Relaxed structures: Cs3As2Cl9

In Cs3As2Cl9, every As atom was replaced by Sb or Bi. Each began in the structure of Cs3As2Cl9, and the atoms and the lattice relaxed within its symmetry.

Cs3As2Cl9 (P-3m1), relaxed in HSE06 (VASP):
{"group": "P-3m1", "cell": {"a": 7.571, "c": 9.089}, "sites": [["As", "2d", "1/3", "2/3", 0.8168], ["Cl", "3e", 0, 0.5, 0], ["Cl", "6i", 0.1861, 0.3722, 0.6765], ["Cs", "1a", 0, 0, 0], ["Cs", "2d", "1/3", "2/3", 0.3157]]}

Cs3As2Cl9 (P-3m1), relaxed in PBEsol (VASP):
{"group": "P-3m1", "cell": {"a": 7.327, "c": 8.919}, "sites": [["As", "2d", "1/3", "2/3", 0.8181], ["Cl", "3e", 0, 0.5, 0], ["Cl", "6i", 0.1791, 0.3582, 0.6736], ["Cs", "1a", 0, 0, 0], ["Cs", "2d", "1/3", "2/3", 0.3261]]}

Cs3As2Cl9 (P-3m1), relaxed in r2SCAN (VASP):
{"group": "P-3m1", "cell": {"a": 7.43, "c": 9.017}, "sites": [["As", "2d", "1/3", "2/3", 0.8147], ["Cl", "3e", 0, 0.5, 0], ["Cl", "6i", 0.1813, 0.3626, 0.673], ["Cs", "1a", 0, 0, 0], ["Cs", "2d", "1/3", "2/3", 0.322]]}

Cs3As2Cl9 (P-3m1), relaxed in MS-PBEl (VASP):
{"group": "P-3m1", "cell": {"a": 7.721, "c": 9.357}, "sites": [["As", "2d", "1/3", "2/3", 0.8232], ["Cl", "3e", 0, 0.5, 0], ["Cl", "6i", 0.1871, 0.3742, 0.6844], ["Cs", "1a", 0, 0, 0], ["Cs", "2d", "1/3", "2/3", 0.3165]]}

Cs3As2Cl9 (P-3m1), relaxed in LDA (SIESTA):
{"group": "P-3m1", "cell": {"a": 7.01, "c": 8.63}, "sites": [["As", "2d", "1/3", "2/3", 0.8107], ["Cl", "3e", 0, 0.5, 0], ["Cl", "6i", 0.1689, 0.3379, 0.6629], ["Cs", "1a", 0, 0, 0], ["Cs", "2d", "1/3", "2/3", 0.3299]]}

Cs3Sb2Cl9 (P-3m1), relaxed in HSE06 (VASP):
{"group": "P-3m1", "cell": {"a": 7.787, "c": 9.387}, "sites": [["Cl", "3e", 0, 0.5, 0], ["Cl", "6i", 0.1802, 0.3604, 0.6688], ["Cs", "1a", 0, 0, 0], ["Cs", "2d", "1/3", "2/3", 0.33], ["Sb", "2d", "1/3", "2/3", 0.8178]]}

Cs3Sb2Cl9 (P-3m1), relaxed in PBEsol (VASP):
{"group": "P-3m1", "cell": {"a": 7.541, "c": 9.235}, "sites": [["Cl", "3e", 0, 0.5, 0], ["Cl", "6i", 0.1732, 0.3464, 0.6644], ["Cs", "1a", 0, 0, 0], ["Cs", "2d", "1/3", "2/3", 0.3353], ["Sb", "2d", "1/3", "2/3", 0.8147]]}

Cs3Sb2Cl9 (P-3m1), relaxed in MS-PBEl (VASP):
{"group": "P-3m1", "cell": {"a": 7.964, "c": 9.632}, "sites": [["Cl", "3e", 0, 0.5, 0], ["Cl", "6i", 0.1824, 0.3648, 0.676], ["Cs", "1a", 0, 0, 0], ["Cs", "2d", "1/3", "2/3", 0.331], ["Sb", "2d", "1/3", "2/3", 0.8235]]}

Cs3Sb2Cl9 (P-3m1), relaxed in LDA (SIESTA):
{"group": "P-3m1", "cell": {"a": 7.17, "c": 8.96}, "sites": [["Cl", "3e", 0, 0.5, 0], ["Cl", "6i", 0.161, 0.322, 0.6536], ["Cs", "1a", 0, 0, 0], ["Cs", "2d", "1/3", "2/3", 0.3338], ["Sb", "2d", "1/3", "2/3", 0.8032]]}

Cs3Bi2Cl9 (P-3m1), relaxed in HSE06 (VASP):
{"group": "P-3m1", "cell": {"a": 7.803, "c": 9.615}, "sites": [["Bi", "2d", "1/3", "2/3", 0.8179], ["Cl", "3e", 0, 0.5, 0], ["Cl", "6i", 0.1743, 0.3486, 0.6697], ["Cs", "1a", 0, 0, 0], ["Cs", "2d", "1/3", "2/3", 0.3445]]}

Cs3Bi2Cl9 (P-3m1), relaxed in PBEsol (VASP):
{"group": "P-3m1", "cell": {"a": 7.589, "c": 9.414}, "sites": [["Bi", "2d", "1/3", "2/3", 0.8127], ["Cl", "3e", 0, 0.5, 0], ["Cl", "6i", 0.1684, 0.3368, 0.6636], ["Cs", "1a", 0, 0, 0], ["Cs", "2d", "1/3", "2/3", 0.3444]]}

Cs3Bi2Cl9 (P-3m1), relaxed in r2SCAN (VASP):
{"group": "P-3m1", "cell": {"a": 7.669, "c": 9.493}, "sites": [["Bi", "2d", "1/3", "2/3", 0.8123], ["Cl", "3e", 0, 0.5, 0], ["Cl", "6i", 0.1695, 0.339, 0.6646], ["Cs", "1a", 0, 0, 0], ["Cs", "2d", "1/3", "2/3", 0.341]]}

Cs3Bi2Cl9 (P-3m1), relaxed in MS-PBEl (VASP):
{"group": "P-3m1", "cell": {"a": 7.994, "c": 9.826}, "sites": [["Bi", "2d", "1/3", "2/3", 0.8231], ["Cl", "3e", 0, 0.5, 0], ["Cl", "6i", 0.1773, 0.3545, 0.676], ["Cs", "1a", 0, 0, 0], ["Cs", "2d", "1/3", "2/3", 0.3442]]}

Cs3Bi2Cl9 (P-3m1), relaxed in LDA (SIESTA):
{"group": "P-3m1", "cell": {"a": 7.237, "c": 9.083}, "sites": [["Bi", "2d", "1/3", "2/3", 0.8003], ["Cl", "3e", 0, 0.5, 0], ["Cl", "6i", 0.1568, 0.3136, 0.6523], ["Cs", "1a", 0, 0, 0], ["Cs", "2d", "1/3", "2/3", 0.3376]]}

Cs3Sb2Cl9 (P-3m1), held on the lattice of Cs3As2Cl9, relaxed in HSE06 (VASP):
{"group": "P-3m1", "cell": {"a": 7.568, "c": 9.102}, "sites": [["Cl", "3e", 0, 0.5, 0], ["Cl", "6i", 0.1744, 0.3487, 0.661], ["Cs", "1a", 0, 0, 0], ["Cs", "2d", "1/3", "2/3", 0.3295], ["Sb", "2d", "1/3", "2/3", 0.811]]}

Cs3Sb2Cl9 (P-3m1), held on the lattice of Cs3As2Cl9, relaxed in PBEsol (VASP):
{"group": "P-3m1", "cell": {"a": 7.327, "c": 8.919}, "sites": [["Cl", "3e", 0, 0.5, 0], ["Cl", "6i", 0.1667, 0.3334, 0.6572], ["Cs", "1a", 0, 0, 0], ["Cs", "2d", "1/3", "2/3", 0.3326], ["Sb", "2d", "1/3", "2/3", 0.8075]]}

Cs3Sb2Cl9 (P-3m1), held on the lattice of Cs3As2Cl9, relaxed in r2SCAN (VASP):
{"group": "P-3m1", "cell": {"a": 7.429, "c": 9.017}, "sites": [["Cl", "3e", 0, 0.5, 0], ["Cl", "6i", 0.1692, 0.3384, 0.6584], ["Cs", "1a", 0, 0, 0], ["Cs", "2d", "1/3", "2/3", 0.3304], ["Sb", "2d", "1/3", "2/3", 0.8076]]}

Cs3Sb2Cl9 (P-3m1), held on the lattice of Cs3As2Cl9, relaxed in MS-PBEl (VASP):
{"group": "P-3m1", "cell": {"a": 7.722, "c": 9.359}, "sites": [["Cl", "3e", 0, 0.5, 0], ["Cl", "6i", 0.1767, 0.3533, 0.6672], ["Cs", "1a", 0, 0, 0], ["Cs", "2d", "1/3", "2/3", 0.3318], ["Sb", "2d", "1/3", "2/3", 0.8164]]}

Cs3Sb2Cl9 (P-3m1), held on the lattice of Cs3As2Cl9, relaxed in LDA (SIESTA):
{"group": "P-3m1", "cell": {"a": 7.012, "c": 8.63}, "sites": [["Cl", "3e", 0, 0.5, 0], ["Cl", "6i", 0.1556, 0.3112, 0.6506], ["Cs", "1a", 0, 0, 0], ["Cs", "2d", "1/3", "2/3", 0.3316], ["Sb", "2d", "1/3", "2/3", 0.7981]]}
